Relaxed structures: Hf5Si3

In Hf5Si3, one Si atom in 12 was replaced by Li, Fe or Cu. All runs used one cell of 32 atoms, in which the atoms and the lattice relaxed.

Li substituting for Si in Hf5Si3 (P63/mcm), 1 in 12, relaxed in r2SCAN:
{"group": "Amm2", "cell": {"a": 11.014, "b": 13.607, "c": 7.868}, "sites": [["Hf", "2a", 0, 0, 0.2534], ["Hf", "2b", 0.5, 0, 0.2408], ["Hf", "4c", 0.244, 0, 0.7539], ["Hf", "4d", 0, 0.1271, 0.8746], ["Hf", "4e", 0.5, 0.1243, 0.8743], ["Hf", "8f", 0.1245, 0.1661, 0.5004], ["Hf", "8f", 0.2472, 0.1261, 0.1267], ["Hf", "8f", 0.3743, 0.1671, 0.4987], ["Li", "2b", 0.5, 0, 0.6009], ["Si", "2a", 0, 0, 0.6112], ["Si", "4c", 0.2563, 0, 0.3925], ["Si", "4d", 0, 0.1952, 0.196], ["Si", "4e", 0.5, 0.1955, 0.1936], ["Si", "8f", 0.2505, 0.1947, 0.8052]]}

Li substituting for Si in Hf5Si3 (P63/mcm), 1 in 12, relaxed in PBEsol:
{"group": "Amm2", "cell": {"a": 10.926, "b": 13.532, "c": 7.822}, "sites": [["Hf", "2a", 0, 0, 0.2392], ["Hf", "2b", 0.5, 0, 0.2525], ["Hf", "4c", 0.2559, 0, 0.7546], ["Hf", "4d", 0, 0.1239, 0.875], ["Hf", "4e", 0.5, 0.1266, 0.875], ["Hf", "8f", 0.1256, 0.1669, 0.499], ["Hf", "8f", 0.2523, 0.1256, 0.1263], ["Hf", "8f", 0.3752, 0.1661, 0.5004], ["Li", "2a", 0, 0, 0.6001], ["Si", "2b", 0.5, 0, 0.6101], ["Si", "4c", 0.2443, 0, 0.3931], ["Si", "4d", 0, 0.1962, 0.1942], ["Si", "4e", 0.5, 0.1957, 0.1963], ["Si", "8f", 0.2492, 0.1952, 0.8049]]}

Fe substituting for Si in Hf5Si3 (P63/mcm), 1 in 12, spin-polarized, relaxed in r2SCAN:
{"group": "Amm2", "cell": {"a": 11.019, "b": 13.586, "c": 7.86}, "sites": [["Fe", "2a", 0, 0, 0.5955], ["Hf", "2a", 0, 0, 0.2478], ["Hf", "2b", 0.5, 0, 0.2521], ["Hf", "4c", 0.25, 0, 0.7491], ["Hf", "4d", 0, 0.1215, 0.8719], ["Hf", "4e", 0.5, 0.1268, 0.8747], ["Hf", "8f", 0.1251, 0.1668, 0.5013], ["Hf", "8f", 0.2535, 0.1251, 0.1268], ["Hf", "8f", 0.3753, 0.1652, 0.4999], ["Si", "2b", 0.5, 0, 0.6114], ["Si", "4c", 0.2412, 0, 0.3933], ["Si", "4d", 0, 0.1951, 0.1946], ["Si", "4e", 0.5, 0.1954, 0.1955], ["Si", "8f", 0.2515, 0.1953, 0.8057]]}

Fe substituting for Si in Hf5Si3 (P63/mcm), 1 in 12, spin-polarized, relaxed in PBEsol:
{"group": "Amm2", "cell": {"a": 10.93, "b": 13.467, "c": 7.811}, "sites": [["Fe", "2a", 0, 0, 0.5928], ["Hf", "2a", 0, 0, 0.2502], ["Hf", "2b", 0.5, 0, 0.2497], ["Hf", "4c", 0.2489, 0, 0.7481], ["Hf", "4d", 0, 0.12, 0.871], ["Hf", "4e", 0.5, 0.1261, 0.8753], ["Hf", "8f", 0.1245, 0.1648, 0.5038], ["Hf", "8f", 0.2529, 0.1238, 0.1262], ["Hf", "8f", 0.3747, 0.165, 0.4993], ["Si", "2b", 0.5, 0, 0.61], ["Si", "4c", 0.2423, 0, 0.3936], ["Si", "4d", 0, 0.1954, 0.1948], ["Si", "4e", 0.5, 0.196, 0.1954], ["Si", "8f", 0.2507, 0.1961, 0.8059]]}

Cu substituting for Si in Hf5Si3 (P63/mcm), 1 in 12, relaxed in r2SCAN:
{"group": "Amm2", "cell": {"a": 11.006, "b": 13.578, "c": 7.863}, "sites": [["Cu", "2a", 0, 0, 0.6096], ["Hf", "2a", 0, 0, 0.2492], ["Hf", "2b", 0.5, 0, 0.2521], ["Hf", "4c", 0.2518, 0, 0.7495], ["Hf", "4d", 0, 0.124, 0.8744], ["Hf", "4e", 0.5, 0.1266, 0.8739], ["Hf", "8f", 0.1252, 0.1653, 0.5], ["Hf", "8f", 0.2521, 0.1255, 0.1259], ["Hf", "8f", 0.3753, 0.1665, 0.5], ["Si", "2b", 0.5, 0, 0.6096], ["Si", "4c", 0.2487, 0, 0.3905], ["Si", "4d", 0, 0.1953, 0.1947], ["Si", "4e", 0.5, 0.1953, 0.1953], ["Si", "8f", 0.2493, 0.195, 0.8049]]}

Cu substituting for Si in Hf5Si3 (P63/mcm), 1 in 12, relaxed in PBEsol:
{"group": "Amm2", "cell": {"a": 10.92, "b": 13.505, "c": 7.818}, "sites": [["Cu", "2a", 0, 0, 0.6091], ["Hf", "2a", 0, 0, 0.2478], ["Hf", "2b", 0.5, 0, 0.2512], ["Hf", "4c", 0.2516, 0, 0.7503], ["Hf", "4d", 0, 0.1237, 0.875], ["Hf", "4e", 0.5, 0.1262, 0.8743], ["Hf", "8f", 0.125, 0.1651, 0.5001], ["Hf", "8f", 0.2518, 0.1251, 0.1255], ["Hf", "8f", 0.3751, 0.1666, 0.4999], ["Si", "2b", 0.5, 0, 0.6087], ["Si", "4c", 0.2491, 0, 0.3911], ["Si", "4d", 0, 0.1959, 0.1952], ["Si", "4e", 0.5, 0.1958, 0.1956], ["Si", "8f", 0.249, 0.1955, 0.8045]]}
